Relaxed structures: MgCu2

Films of MgCu2 with (10-10) faces were cut to different thicknesses. Each has the bulk's composition, and bare surfaces. The in-plane lattice was held at the bulk's, and all atoms relaxed.

MgCu2 (P63/mmc), relaxed in r2SCAN+D3(BJ)-ATM:
{"group": "P6_3/mmc", "cell": {"a": 4.918, "c": 7.929}, "sites": [["Cu", "2a", 0, 0, 0], ["Cu", "6h", 0.1693, 0.3386, 0.75], ["Mg", "4f", "1/3", "2/3", 0.0618]]}

The (10-10) surface of MgCu2 (P63/mmc), 4.3 Å film, relaxed in r2SCAN:
12
Lattice="4.9432 0 0 0 7.9656 0 0 0 15.8731" pbc="T T F"
Mg 0 0.449 6.531
Cu 2.472 1.991 6.524
Mg 0 3.533 6.531
Cu 1.187 5.974 7.288
Cu 3.756 5.974 7.288
Cu 2.472 0 7.937
Cu 2.472 3.983 7.937
Cu 1.187 1.991 8.585
Cu 3.756 1.991 8.585
Mg 0 4.432 9.342
Cu 2.472 5.974 9.349
Mg 0 7.516 9.342

The (10-10) surface of MgCu2 (P63/mmc), 4.3 Å film, relaxed in PBEsol:
12
Lattice="4.928 0 0 0 7.9359 0 0 0 15.8731" pbc="T T F"
Mg 0 0.439 6.527
Cu 2.464 1.984 6.524
Mg 0 3.529 6.527
Cu 1.186 5.952 7.287
Cu 3.743 5.952 7.287
Cu 2.464 0 7.937
Cu 2.464 3.968 7.937
Cu 1.186 1.984 8.586
Cu 3.743 1.984 8.586
Mg 0 4.407 9.346
Cu 2.464 5.952 9.349
Mg 0 7.497 9.346

The (10-10) surface of MgCu2 (P63/mmc), 4.3 Å film, relaxed in r2SCAN+D3(BJ)-ATM:
12
Lattice="4.9181 0 0 0 7.9287 0 0 0 15.8731" pbc="T T F"
Mg 0 0.444 6.528
Cu 2.459 1.982 6.522
Mg 0 3.52 6.528
Cu 1.182 5.946 7.281
Cu 3.736 5.946 7.281
Cu 2.459 0 7.937
Cu 2.459 3.964 7.937
Cu 1.182 1.982 8.592
Cu 3.736 1.982 8.592
Mg 0 4.409 9.345
Mg 0 7.484 9.345
Cu 2.459 5.946 9.351

The (10-10) surface of MgCu2 (P63/mmc), 8.5 Å film, relaxed in r2SCAN:
24
Lattice="4.9432 0 0 0 7.9656 0 0 0 20.1259" pbc="T T F"
Mg 0 0.42 6.583
Cu 2.472 1.991 6.552
Mg 0 3.563 6.583
Cu 1.186 5.974 7.319
Cu 3.757 5.974 7.319
Cu 2.472 3.996 7.908
Cu 2.472 7.953 7.908
Cu 1.216 1.991 8.638
Cu 3.728 1.991 8.638
Mg 0 4.474 9.394
Cu 2.472 5.974 9.41
Mg 0 7.475 9.394
Mg 2.472 0.491 10.732
Cu 0 1.991 10.715
Mg 2.472 3.492 10.732
Cu 1.256 5.974 11.488
Cu 3.687 5.974 11.488
Cu 0 0.013 12.218
Cu 0 3.97 12.218
Cu 1.285 1.991 12.807
Cu 3.658 1.991 12.807
Mg 2.472 4.403 13.543
Mg 2.472 7.546 13.543
Cu 0 5.974 13.574

The (10-10) surface of MgCu2 (P63/mmc), 8.5 Å film, relaxed in PBEsol:
24
Lattice="4.928 0 0 0 7.9359 0 0 0 20.1259" pbc="T T F"
Mg 0 0.412 6.582
Cu 2.464 1.984 6.557
Mg 0 3.556 6.582
Cu 1.185 5.952 7.322
Cu 3.743 5.952 7.322
Cu 2.464 3.98 7.916
Cu 2.464 7.924 7.916
Cu 1.212 1.984 8.642
Cu 3.716 1.984 8.642
Mg 0 4.455 9.393
Cu 2.464 5.952 9.411
Mg 0 7.449 9.393
Mg 2.464 0.487 10.733
Cu 0 1.984 10.715
Mg 2.464 3.481 10.733
Cu 1.252 5.952 11.484
Cu 3.676 5.952 11.484
Cu 0 0.012 12.21
Cu 0 3.956 12.21
Cu 1.279 1.984 12.804
Cu 3.649 1.984 12.804
Mg 2.464 4.38 13.544
Mg 2.464 7.524 13.544
Cu 0 5.952 13.569

The (10-10) surface of MgCu2 (P63/mmc), 8.5 Å film, relaxed in r2SCAN+D3(BJ)-ATM:
24
Lattice="4.9181 0 0 0 7.9287 0 0 0 20.1259" pbc="T T F"
Mg 0 0.419 6.585
Cu 2.459 1.982 6.555
Mg 0 3.546 6.585
Cu 1.181 5.946 7.32
Cu 3.737 5.946 7.32
Cu 2.459 3.975 7.918
Cu 2.459 7.918 7.918
Cu 1.209 1.982 8.646
Cu 3.709 1.982 8.646
Mg 0 4.453 9.393
Cu 2.459 5.946 9.411
Mg 0 7.44 9.393
Mg 2.459 0.488 10.733
Cu 0 1.982 10.715
Mg 2.459 3.476 10.733
Cu 1.25 5.946 11.48
Cu 3.668 5.946 11.48
Cu 0 0.011 12.208
Cu 0 3.953 12.208
Cu 1.278 1.982 12.805
Cu 3.64 1.982 12.805
Mg 2.459 4.383 13.541
Mg 2.459 7.51 13.541
Cu 0 5.946 13.57

The (10-10) surface of MgCu2 (P63/mmc), 12.8 Å film, relaxed in r2SCAN:
36
Lattice="4.9432 0 0 0 7.9656 0 0 0 24.3787" pbc="T T F"
Cu 2.472 1.991 6.548
Mg 0 0.423 6.572
Mg 0 3.56 6.572
Cu 1.188 5.974 7.3
Cu 3.755 5.974 7.3
Cu 2.472 3.994 7.899
Cu 2.472 7.955 7.899
Cu 1.215 1.991 8.644
Cu 3.728 1.991 8.644
Mg 0 4.475 9.394
Cu 2.472 5.974 9.403
Mg 0 7.473 9.394
Cu 0 1.991 10.727
Mg 2.472 0.488 10.77
Mg 2.472 3.495 10.77
Cu 1.255 5.974 11.495
Cu 3.689 5.974 11.495
Cu 0 0 12.189
Cu 0 3.983 12.189
Cu 1.255 1.991 12.884
Cu 3.689 1.991 12.884
Mg 2.472 4.47 13.609
Mg 2.472 7.478 13.609
Cu 0 5.974 13.652
Mg 0 0.493 14.984
Cu 2.472 1.991 14.976
Mg 0 3.49 14.984
Cu 1.215 5.974 15.735
Cu 3.728 5.974 15.735
Cu 2.472 0.011 16.48
Cu 2.472 3.972 16.48
Cu 1.188 1.991 17.079
Cu 3.755 1.991 17.079
Mg 0 4.405 17.806
Cu 2.472 5.974 17.831
Mg 0 7.543 17.806

The (10-10) surface of MgCu2 (P63/mmc), 12.8 Å film, relaxed in PBEsol:
36
Lattice="4.928 0 0 0 7.9359 0 0 0 24.3787" pbc="T T F"
Mg 0 0.415 6.578
Cu 2.464 1.984 6.562
Mg 0 3.553 6.578
Cu 1.186 5.952 7.31
Cu 3.742 5.952 7.31
Cu 2.464 3.978 7.913
Cu 2.464 7.926 7.913
Cu 1.212 1.984 8.656
Cu 3.716 1.984 8.656
Mg 0 4.457 9.401
Cu 2.464 5.952 9.409
Mg 0 7.447 9.401
Cu 0 1.984 10.734
Mg 2.464 0.485 10.775
Mg 2.464 3.483 10.775
Cu 1.251 5.952 11.496
Cu 3.677 5.952 11.496
Cu 0 0 12.189
Cu 0 3.968 12.189
Cu 1.251 1.984 12.883
Cu 3.677 1.984 12.883
Mg 2.464 4.453 13.604
Cu 0 5.952 13.645
Mg 2.464 7.451 13.604
Mg 0 0.489 14.978
Cu 2.464 1.984 14.97
Mg 0 3.479 14.978
Cu 1.212 5.952 15.723
Cu 3.716 5.952 15.723
Cu 2.464 0.01 16.466
Cu 2.464 3.958 16.466
Cu 1.186 1.984 17.069
Cu 3.742 1.984 17.069
Mg 0 4.383 17.801
Cu 2.464 5.952 17.817
Mg 0 7.521 17.801

The (10-10) surface of MgCu2 (P63/mmc), 12.8 Å film, relaxed in r2SCAN+D3(BJ)-ATM:
36
Lattice="4.9181 0 0 0 7.9287 0 0 0 24.3787" pbc="T T F"
Mg 0 0.42 6.587
Cu 2.459 1.982 6.563
Mg 0 3.544 6.587
Cu 1.182 5.946 7.312
Cu 3.736 5.946 7.312
Cu 2.459 3.974 7.919
Cu 2.459 7.919 7.919
Cu 1.209 1.982 8.662
Cu 3.709 1.982 8.662
Mg 0 4.455 9.405
Cu 2.459 5.946 9.413
Mg 0 7.438 9.405
Cu 0 1.982 10.734
Mg 2.459 0.486 10.777
Mg 2.459 3.478 10.777
Cu 1.249 5.946 11.496
Cu 3.669 5.946 11.496
Cu 0 0 12.189
Cu 0 3.964 12.189
Cu 1.249 1.982 12.883
Cu 3.669 1.982 12.883
Mg 2.459 4.45 13.602
Cu 0 5.946 13.644
Mg 2.459 7.443 13.602
Mg 0 0.49 14.974
Cu 2.459 1.982 14.966
Mg 0 3.474 14.974
Cu 1.209 5.946 15.717
Cu 3.709 5.946 15.717
Cu 2.459 0.01 16.459
Cu 2.459 3.955 16.459
Cu 1.182 1.982 17.067
Cu 3.736 1.982 17.067
Mg 0 4.385 17.792
Cu 2.459 5.946 17.816
Mg 0 7.508 17.792
